Crystal record: Ni3Zn3Ge2 (Pmm2)

The starting structure is that of Cu3Al (Pmmn), with Al replaced by Ge and Cu replaced by equal parts of Ni and Zn in one ordered arrangement.

The DFT code relaxed the cell in r2SCAN, with the DFT code's soft PAW datasets, plane waves to 500 eV, Gaussian smearing of 0.1 eV. A copy was also relaxed with PBEsol and the machine-learned potential SevenNet-l3i5.

Computing times, on virtual CPUs of a shared Intel Xeon (Granite Rapids) server
Method | k-points | One run
r2SCAN | 9×7×9 | 89 s on 6 CPUs
PBEsol | 9×7×9 | 42 s on 4 CPUs
r2SCAN (second run) | 9×7×9 | 94 s on 4 CPUs
SevenNet-l3i5 | n/a | under 1 s on 1 CPU
One run is the wall time to compute the 8-atom cell from scratch, at fixed geometry with those k-points, plus any analysis of its bands, orbitals and charges, which differs between methods.

The properties listed below are for a state with no moment on Ni. The density of states is a broadened average over interpolated bands, and can be 20% or more from the value at the Fermi level itself.

Method | Formation energy (eV/atom) | Density of states within 0.4 eV of E_F (states/eV per atom)
r2SCAN | −0.043 | 0.40
PBEsol | −0.120 | 0.42
SevenNet-l3i5 | −0.136 | n/a

At 0 K, PBEsol finds no imaginary vibration at the zone centre, though SevenNet-l3i5 finds it unstable, with imaginary vibration at the zone centre (down to 50i cm⁻¹).

The crystal is orthorhombic (Pmm2). Its primitive cell in POSCAR format:
Ni3Zn3Ge2
1.0
4.267 0 0
0 5.329 0
0 0 4.4646
Ni Zn Ge
3 3 2
Direct
0.5 0 0.3529
0 0.2554 0.1578
0 0.7446 0.1578
0 0.5 0.6735
0.5 0.235 0.8543
0.5 0.765 0.8543
0 0 0.6235
0.5 0.5 0.3261